Relaxed structures: Hf3ZrO8

In Hf3ZrO8, one O atom in 16 (site 2 of 6) was replaced by N, F or Cl. All runs used one cell of 24 atoms, in which the atoms and the lattice relaxed.

N substituting for O (site 2 of 6) in Hf3ZrO8 (Pmm2), 1 in 16, spin-polarized, relaxed in PBEsol:
24
Lattice="-3.5724 0 -5.132 3.5724 0 -5.132 0 -7.2385 0" pbc="T T T"
Hf 0 -5.399 -10.242
Hf 0 -1.839 -10.242
N 0 0 -9.274
O 0 -3.619 -9.183
Zr -1.794 -3.619 -7.678
Zr 1.794 -3.619 -7.678
O 0 0 -6.801
O 0 -3.619 -6.619
O -1.786 -5.438 -6.157
O 1.786 -5.438 -6.157
O -1.786 -1.8 -6.157
O 1.786 -1.8 -6.157
Hf 0 -5.391 -5.128
Hf 0 -1.847 -5.128
O 0 0 -4.161
O 0 -3.619 -4.086
O -1.733 -5.41 -3.585
O 1.733 -5.41 -3.585
O -1.733 -1.828 -3.585
O 1.733 -1.828 -3.585
Hf -1.757 0 -2.614
Hf 1.757 0 -2.614
O 0 -3.619 -1.497
O 0 0 -1.517

F substituting for O (site 2 of 6) in Hf3ZrO8 (Pmm2), 1 in 16, spin-polarized, relaxed in PBEsol:
24
Lattice="-3.5996 0 -5.1345 3.5996 0 -5.1345 0 -7.1556 0" pbc="T T T"
F 0 0 -9.301
O 0 -3.578 -9.149
Zr -1.777 -3.578 -7.712
Zr 1.777 -3.578 -7.712
O 0 0 -6.743
O 0 -3.578 -6.585
O -1.798 -5.403 -6.19
O 1.798 -5.403 -6.19
O -1.798 -1.752 -6.19
O 1.798 -1.752 -6.19
Hf 0 -5.352 -5.146
Hf 0 -1.803 -5.146
O 0 0 -4.084
O 0 -3.578 -4.035
O -1.876 -5.419 -3.645
O 1.876 -5.419 -3.645
O -1.876 -1.736 -3.645
O 1.876 -1.736 -3.645
Hf -1.734 0 -2.519
Hf 1.734 0 -2.519
O 0 0 -1.464
O 0 -3.578 -1.42
Hf 0 -5.25 -0.043
Hf 0 -1.906 -0.043
